Orthorhombic Nb2WCN2 from first principles

This crystal was derived from Nb2WCN2 (Amm2; itself made from NbN by substitution) by rearranging the C and N atoms into a pattern of space group Imm2.

How was it computed?
We optimised the atoms and lattice with plane-wave PBE in VASP, keeping the symmetry. For comparison we relaxed it with the machine-learned potential SevenNet-l3i5.

Computing times, on virtual CPUs of a shared server
Method | k-points | One run
PBE (VASP) | 7×7×7 | 2.7 min on 6 CPUs
SevenNet-l3i5 | n/a | under 1 s on 1 CPU
One run is the wall time to compute the 12-atom cell from scratch, at fixed geometry with those k-points, plus any analysis of its bands, orbitals and charges, which differs between methods.

The density of states is a broadened average over interpolated bands, and can be 20% or more from the value at the Fermi level itself. The formation energy's elemental references include diamond-cubic C.

Where are the atoms?
The crystal is orthorhombic (Imm2). Its primitive cell in extended XYZ format, in Å:
12
Lattice="0 0 5.1126 -5.7379 0 0 2.869 -4.4324 -2.5563" pbc="T T T"
N 0 0 1.664
N -2.869 0 1.691
N -2.869 -1.44 4.28
N 0 -2.993 1.724
C 0 -1.442 -0.813
C -2.869 -2.99 1.743
Nb -1.434 -2.955 0.007
Nb 1.434 -2.955 0.007
Nb -4.303 -1.477 2.563
Nb -1.435 -1.477 2.563
W -4.315 0 0.003
W -1.423 0 0.003

What does the calculation predict?
Property | PBE | SevenNet-l3i5
Formation energy (eV/atom) | −0.762 | −0.579
Volume per atom (Å³) | 10.84 | 11.10
Density of states within 0.4 eV of E_F (states/eV per atom) | 0.13 | n/a

It has no band gap in PBE, and the states at the Fermi level are mainly Nb d and W d.

What is known of its stability?
At 0 K, SevenNet-l3i5 finds it unstable, with imaginary vibration at the zone centre (down to 45i cm⁻¹). In PBE another ordering, of space group Amm2, lies 6 meV/atom lower.